Tetragonal Nb2Pt from first principles

This crystal was built from Nb2Pd (P4/nmm) by replacing Pd by Pt.

Our DFT code relaxed the cell in r2SCAN, with our DFT code's soft PAW datasets, plane waves to 500 eV, Gaussian smearing of 0.1 eV. A copy was also relaxed with the hybrid HSE06 (our DFT code), PBEsol (our DFT code) and the machine-learned potential PET-OMAD-S.

Computing times, on virtual CPUs of a shared AMD EPYC server
Method | k-points | One run
r2SCAN (our DFT code) | 11×11×4 | 44 s on 1 CPU
r2SCAN (VASP) | 11×11×4 | not given
PBEsol (our DFT code) | 11×11×4 | 27 s on 1 CPU
TPSS (VASP) | 11×11×4 | not given
MS-PBEl (VASP) | 11×11×4 | not given
HSE06 (our DFT code) | 9×9×3 | 30 s on 4 CPUs
HSEsol (our DFT code) | 9×9×3 | 27 s on 4 CPUs
PET-OMAD-S | n/a | under 1 s on 1 CPU
One run is the wall time to compute the 6-atom cell from scratch, at fixed geometry with those k-points, plus any analysis of its bands, orbitals and charges, which differs between methods.

HSE06 tends to make a metal's bands too wide and its moments too large, so a GGA is often nearer to measurement. The density of states is a broadened average over interpolated bands, and can be 20% or more from the value at the Fermi level itself.

The crystal is tetragonal (P4/nmm). Its primitive cell in POSCAR format:
Nb2Pt
1.0
3.3539 0 0
0 3.3539 0
0 0 9.188
Nb Pt
4 2
Direct
0.5 0 0.0825
0 0.5 0.9175
0.5 0 0.7303
0 0.5 0.2697
0.5 0 0.4108
0 0.5 0.5892

Property | r2SCAN | HSE06 | PBEsol | PET-OMAD-S
Formation energy (eV/atom) | −0.434 | −0.484 | −0.388 | −0.381
Volume per atom (Å³) | 17.23 | 17.03 | 16.82 | 16.85
Bulk modulus (GPa) | n/a | 215 | 216 | 185
Density of states at E_F (states/eV per atom) | 0.77 | 0.63 | 0.80 | n/a
Shear modulus (GPa) | n/a | n/a | 63 | 55
Debye temperature from elasticity (K) | n/a | n/a | 293 | 275
Highest phonon at Γ (cm⁻¹) | 246 | 255 | 248 | 214

It has no band gap in r2SCAN, and the states at the Fermi level are mainly Nb d. It has none in HSE06 or HSEsol either.

At 0 K, r2SCAN finds no imaginary vibration at the zone centre.